Relaxed structures: EuGa4

One point defect at a time was put into EuGa4: Ga-on-Eu antisite; Ga interstitial. The perfect cell has 25 atoms. Its lattice was held, and the atoms relaxed.

A neutral Ga-on-Eu antisite in EuGa4 (I4/mmm), 25-atom cell, spin-polarized, relaxed in PBEsol:
25
Lattice="-2.1658 6.4973 -5.2188 6.4973 2.1658 -5.2188 2.1658 -6.4973 -5.2188" pbc="T T T"
Ga 4.394 2.21 -13.075
Ga 6.445 -0.064 -13.037
Eu 4.324 -0.001 -10.455
Eu 4.328 4.334 -10.463
Ga 2.049 -2.073 -9.263
Ga 6.424 -2.097 -9.205
Ga 2.09 2.184 -9.249
Ga 6.438 2.225 -9.23
Ga 2.105 6.545 -9.212
Ga -0.045 2.094 -7.858
Ga 4.244 -2.183 -7.834
Ga 2.211 0.037 -7.829
Ga 6.538 0.074 -7.802
Ga 4.278 2.13 -7.836
Ga 2.252 4.348 -7.827
Ga 0.071 4.266 -6.457
Ga 4.382 -4.379 -6.448
Ga 0.053 -0.059 -6.432
Ga 4.397 -0.02 -6.415
Ga 4.448 4.24 -6.398
Eu 2.166 -2.165 -5.197
Ga 6.462 2.142 -5.22
Eu 2.169 2.168 -5.207
Ga 2.096 -0.041 -2.584
Ga 0.047 2.231 -2.625

A neutral Ga-on-Eu antisite in EuGa4 (I4/mmm), 25-atom cell, spin-polarized, relaxed in r2SCAN:
25
Lattice="-2.1871 6.5611 -5.2667 6.5611 2.1871 -5.2667 2.1871 -6.5611 -5.2667" pbc="T T T"
Ga 6.517 -0.07 -13.162
Ga 4.449 2.259 -13.185
Eu 4.393 4.391 -10.562
Eu 4.381 0.005 -10.55
Ga 2.078 -2.053 -9.347
Ga 6.515 -2.089 -9.286
Ga 2.12 2.233 -9.329
Ga 6.507 2.274 -9.31
Ga 2.111 6.617 -9.289
Ga 4.31 -2.235 -7.916
Ga 2.229 0.07 -7.919
Ga 6.619 0.108 -7.868
Ga -0.027 2.111 -7.931
Ga 4.329 2.143 -7.91
Ga 2.311 4.405 -7.891
Ga 4.431 -4.442 -6.503
Ga 0.064 -0.068 -6.495
Ga 4.426 -0.055 -6.493
Ga 0.094 4.315 -6.523
Ga 4.533 4.269 -6.459
Eu 2.2 2.198 -5.264
Eu 2.204 -2.18 -5.247
Ga 6.216 1.972 -5.24
Ga 0.072 2.281 -2.652
Ga 2.11 -0.037 -2.598

A neutral Ga interstitial in EuGa4 (I4/mmm), 25-atom cell, spin-polarized, relaxed in PBEsol (doubtful: the result may have an error that comes from the set-up or the analysis):
{"group": "I4", "cell": {"a": 9.686, "c": 10.438}, "sites": [["Eu", "2a", 0, 0, 0.7305], ["Eu", "8c", 0.0976, 0.7007, 0.3306], ["Ga", "2a", 0, 0, 0.2234], ["Ga", "2a", 0, 0, 0.4512], ["Ga", "2a", 0, 0, 0.985], ["Ga", "4b", 0, 0.5, 0.067], ["Ga", "8c", 0.078, 0.7015, 0.7076], ["Ga", "8c", 0.0846, 0.7191, 0.9406], ["Ga", "8c", 0.1081, 0.2161, 0.099], ["Ga", "8c", 0.1188, 0.2148, 0.5621]]}

A neutral Ga interstitial in EuGa4 (I4/mmm), 25-atom cell, spin-polarized, relaxed in r2SCAN (doubtful: the result may have an error that comes from the set-up or the analysis):
{"group": "I4", "cell": {"a": 9.781, "c": 10.533}, "sites": [["Eu", "2a", 0, 0, 0.733], ["Eu", "8c", 0.0977, 0.7008, 0.3295], ["Ga", "2a", 0, 0, 0.2226], ["Ga", "2a", 0, 0, 0.4508], ["Ga", "2a", 0, 0, 0.988], ["Ga", "4b", 0, 0.5, 0.0704], ["Ga", "8c", 0.0816, 0.7014, 0.7078], ["Ga", "8c", 0.086, 0.7144, 0.9415], ["Ga", "8c", 0.1087, 0.2158, 0.0942], ["Ga", "8c", 0.117, 0.2146, 0.564]]}
